TiCu5As (P4/mmm)

This crystal was modelled from TiNi5As (P4/mmm) by replacing Ni by Cu.

Structure relaxed by r2SCAN in the program VASP. Also run on that structure: the hybrid HSE06 (VASP). Relaxed separately: the machine-learned potential PET-OMat-S.

Computing times, on virtual CPUs of a shared Intel Xeon server
Method | k-points | One run
r2SCAN (VASP) | 10×10×6 | not given
HSE06 (VASP) | 8×8×6 | not given
PET-OMat-S | n/a | under 1 s on 1 CPU
PBEsol+DMFT (w2dynamics) | 12×12×6 | 15 min on 8 CPUs
One run is the wall time to compute the 7-atom cell from scratch, at fixed geometry with those k-points, plus any analysis of its bands, orbitals and charges, which differs between methods. HSE06 (VASP) takes its exact exchange from every second k-point along each axis. DMFT's k-points and times are for primitive cells, which can have fewer atoms, and one run covers its bands and all the iterations of its loop.

HSE06 tends to make a metal's bands too wide and its moments too large, so a GGA is often nearer to measurement. The density of states is a broadened average over interpolated bands, and can be 20% or more from the value at the Fermi level itself.

The crystal is tetragonal (P4/mmm). Its primitive cell in fractional coordinates:
a, b, c = 3.745, 3.745, 6.965 Å; α, β, γ = 90°, 90°, 90°
Ti 0 0 0
Cu 0.5 0.5 0
Cu 0 0.5 0.2641
Cu 0 0.5 0.7359
Cu 0.5 0 0.2641
Cu 0.5 0 0.7359
As 0.5 0.5 0.5

At 0 K, PET-OMat-S finds it unstable, with imaginary vibration in a supercell of 56 atoms (down to 37i cm⁻¹). In r2SCAN it is unstable against its elements.

Property | r2SCAN | HSE06 | PET-OMat-S
Formation energy (eV/atom) | 0.109 | n/a | 0.112
Volume per atom (Å³) | 13.95 | n/a | 14.34
Bulk modulus (GPa) | n/a | n/a | 112
Density of states at E_F (states/eV per atom) | 0.67 | 0.44 | n/a

It has no band gap in r2SCAN, and the states at the Fermi level are mainly Ti d and Cu d. It has none in HSE06 either. Dynamical mean-field theory (PBEsol+DMFT in w2dynamics; U = 9.4 eV and J = 0.98 eV on Cu d; U = 3.7 eV and J = 0.57 eV on Ti d; a static U of 2 eV on As p) describes the paramagnet at 600 K. Such results depend on U and J, and some true Mott insulators stay metals. The paramagnet is a Fermi liquid. It has a mass enhancement of 1.2 and no large unscreened d moment.